Relaxed structures: WSSe

Sheets with different numbers of (0001) layers were taken from layered WSSe, stacked as in the bulk. Indices refer to the conventional cell of the ordered crystal (R3m). Each sheet stands free in vacuum, and its atoms and in-plane lattice relaxed.

A sheet of WSSe (R3m), 5 layers, relaxed in PBE+D3(BJ) (GPAW):
15
Lattice="3.218 0 0 -1.609 2.7869 0 0 0 40.997" pbc="T T F"
Se 1.609 0.929 6.467
W 0 1.858 8.188
S 1.609 0.929 9.728
Se 0 0 12.674
W 1.609 0.929 14.393
S 0 0 15.932
Se 0 1.858 18.873
W 0 0 20.591
S 0 1.858 22.131
Se 1.609 0.929 25.072
W 0 1.858 26.79
S 1.609 0.929 28.329
Se 0 0 31.264
W 1.609 0.929 32.982
S 0 0 34.525
